Relaxed structures: BaNCOI

Films of BaNCOI with (001) faces were cut to different thicknesses. Each has the bulk's composition, and bare surfaces. The in-plane lattice was held at the bulk's, and all atoms relaxed.

The (001) surface of BaNCOI (Pnma), 5.9 Å film, relaxed in HSE06:
10
Lattice="8.6666 0 0 0 4.6571 0 0 0 16.6136" pbc="T T F"
I 4.707 1.164 6.11
O 8.648 3.493 6.338
Ba 2.488 3.493 7.321
C 7.882 3.493 7.259
N 7.161 3.493 8.203
N 1.505 1.164 8.41
Ba 6.179 1.164 9.293
C 0.785 1.164 9.354
O 0.019 1.164 10.276
I 3.959 3.493 10.504

The (001) surface of BaNCOI (Pnma), 5.9 Å film, relaxed in PBEsol:
10
Lattice="8.4758 0 0 0 4.5672 0 0 0 16.6136" pbc="T T F"
I 4.702 1.142 6.168
O 8.409 3.425 6.307
Ba 2.432 3.425 7.271
C 7.697 3.425 7.28
N 1.449 1.142 8.337
N 7.027 3.425 8.277
C 0.779 1.142 9.334
Ba 6.044 1.142 9.343
O 0.067 1.142 10.307
I 3.774 3.425 10.445

The (001) surface of BaNCOI (Pnma), 5.9 Å film, relaxed in r2SCAN:
10
Lattice="8.5819 0 0 0 4.651 0 0 0 16.6136" pbc="T T F"
I 4.76 1.163 6.143
O 8.486 3.488 6.328
Ba 2.45 3.488 7.249
C 7.789 3.488 7.306
N 1.446 1.163 8.309
N 7.136 3.488 8.305
C 0.793 1.163 9.307
Ba 6.132 1.163 9.364
O 0.096 1.163 10.286
I 3.822 3.488 10.47

The (001) surface of BaNCOI (Pnma), 11.8 Å film, relaxed in HSE06:
20
Lattice="8.6666 0 0 0 4.6571 0 0 0 22.5216" pbc="T T F"
I 4.869 1.164 6.285
O 8.387 3.493 6.531
Ba 2.423 3.493 6.868
C 7.74 3.493 7.538
N 1.439 1.164 7.934
N 7.13 3.493 8.559
C 1.002 1.164 9.032
Ba 6.297 1.164 9.825
O 0.533 1.164 10.14
I 3.514 3.493 10.155
O 4.866 1.164 12.382
I 7.847 3.493 12.367
Ba 1.963 1.164 12.697
C 5.335 1.164 13.489
N 2.797 3.493 13.963
N 5.773 1.164 14.588
C 3.407 3.493 14.984
Ba 6.756 3.493 15.653
O 4.054 3.493 15.991
I 0.536 1.164 16.237

The (001) surface of BaNCOI (Pnma), 11.8 Å film, relaxed in PBEsol:
20
Lattice="8.4758 0 0 0 4.5672 0 0 0 22.5216" pbc="T T F"
I 4.836 1.142 6.432
O 8.184 3.425 6.516
Ba 2.377 3.425 6.908
C 7.579 3.425 7.559
N 1.383 1.142 7.939
N 7.008 3.425 8.617
C 0.963 1.142 9.059
Ba 6.146 1.142 9.857
O 0.509 1.142 10.182
I 3.395 3.425 10.161
O 4.747 1.142 12.34
I 7.633 3.425 12.36
Ba 1.908 1.142 12.664
C 5.2 1.142 13.463
N 2.77 3.425 13.905
N 5.621 1.142 14.582
C 3.341 3.425 14.962
Ba 6.615 3.425 15.614
O 3.947 3.425 16.005
I 0.598 1.142 16.089

The (001) surface of BaNCOI (Pnma), 11.8 Å film, relaxed in r2SCAN:
20
Lattice="8.5819 0 0 0 4.651 0 0 0 22.5216" pbc="T T F"
I 4.881 1.163 6.34
O 8.277 3.488 6.496
Ba 2.393 3.488 6.858
C 7.676 3.488 7.536
N 1.382 1.163 7.906
N 7.11 3.488 8.587
C 0.97 1.163 9.02
Ba 6.242 1.163 9.84
O 0.528 1.163 10.144
I 3.453 3.488 10.154
O 4.819 1.163 12.378
I 7.744 3.488 12.367
Ba 1.951 1.163 12.681
C 5.261 1.163 13.501
N 2.819 3.488 13.934
N 5.673 1.163 14.616
C 3.385 3.488 14.986
Ba 6.684 3.488 15.663
O 3.986 3.488 16.026
I 0.59 1.163 16.181

The (001) surface of BaNCOI (Pnma), 17.7 Å film, relaxed in HSE06:
30
Lattice="8.6666 0 0 0 4.6571 0 0 0 28.4297" pbc="T T F"
I 4.946 1.164 6.223
O 8.453 3.493 6.532
Ba 2.505 3.493 6.778
C 7.815 3.493 7.546
N 1.524 1.164 7.857
N 7.214 3.493 8.572
C 1.079 1.164 8.95
Ba 6.408 1.164 9.878
O 0.606 1.164 10.059
I 3.611 3.493 10.073
O 4.954 1.164 12.42
I 7.9 3.493 12.44
Ba 2.036 1.164 12.504
C 5.391 1.164 13.542
N 2.872 3.493 13.776
N 5.795 1.164 14.653
C 3.276 3.493 14.888
Ba 6.63 3.493 15.926
I 0.766 1.164 15.99
O 3.713 3.493 16.009
I 5.055 1.164 18.357
O 8.06 3.493 18.371
Ba 2.259 3.493 18.551
C 7.588 3.493 19.48
N 1.452 1.164 19.858
N 7.143 3.493 20.573
C 0.852 1.164 20.884
Ba 6.162 1.164 21.652
O 0.214 1.164 21.897
I 3.72 3.493 22.207

The (001) surface of BaNCOI (Pnma), 17.7 Å film, relaxed in PBEsol:
30
Lattice="8.4758 0 0 0 4.5672 0 0 0 28.4297" pbc="T T F"
I 4.928 1.142 6.447
O 8.258 3.425 6.553
Ba 2.464 3.425 6.864
C 7.657 3.425 7.6
N 1.471 1.142 7.896
N 7.091 3.425 8.66
C 1.035 1.142 9.008
Ba 6.245 1.142 9.933
O 0.574 1.142 10.129
I 3.487 3.425 10.118
O 4.825 1.142 12.404
Ba 1.973 1.142 12.522
I 7.693 3.425 12.475
C 5.254 1.142 13.539
N 2.828 3.425 13.762
N 5.647 1.142 14.668
C 3.222 3.425 14.891
Ba 6.502 3.425 15.908
I 0.783 1.142 15.955
O 3.651 3.425 16.025
I 4.989 1.142 18.311
O 7.902 3.425 18.3
Ba 2.231 3.425 18.497
C 7.44 3.425 19.422
N 1.385 1.142 19.77
N 7.005 3.425 20.534
C 0.819 1.142 20.83
Ba 6.012 1.142 21.566
O 0.218 1.142 21.876
I 3.548 3.425 21.982

The (001) surface of BaNCOI (Pnma), 17.7 Å film, relaxed in r2SCAN:
30
Lattice="8.5819 0 0 0 4.651 0 0 0 28.4297" pbc="T T F"
I 4.967 1.163 6.307
O 8.348 3.488 6.498
Ba 2.476 3.488 6.781
C 7.751 3.488 7.541
N 1.466 1.163 7.834
N 7.189 3.488 8.595
C 1.042 1.163 8.942
Ba 6.338 1.163 9.88
O 0.595 1.163 10.064
I 3.541 3.488 10.077
O 4.893 1.163 12.402
I 7.798 3.488 12.444
Ba 2.016 1.163 12.508
C 5.308 1.163 13.537
N 2.89 3.488 13.769
N 5.692 1.163 14.661
C 3.274 3.488 14.893
Ba 6.566 3.488 15.922
I 0.784 1.163 15.986
O 3.689 3.488 16.028
I 5.041 1.163 18.353
O 7.987 3.488 18.365
Ba 2.244 3.488 18.549
C 7.54 3.488 19.488
N 1.393 1.163 19.835
N 7.116 3.488 20.596
C 0.831 1.163 20.889
Ba 6.106 1.163 21.649
O 0.234 1.163 21.932
I 3.615 3.488 22.123
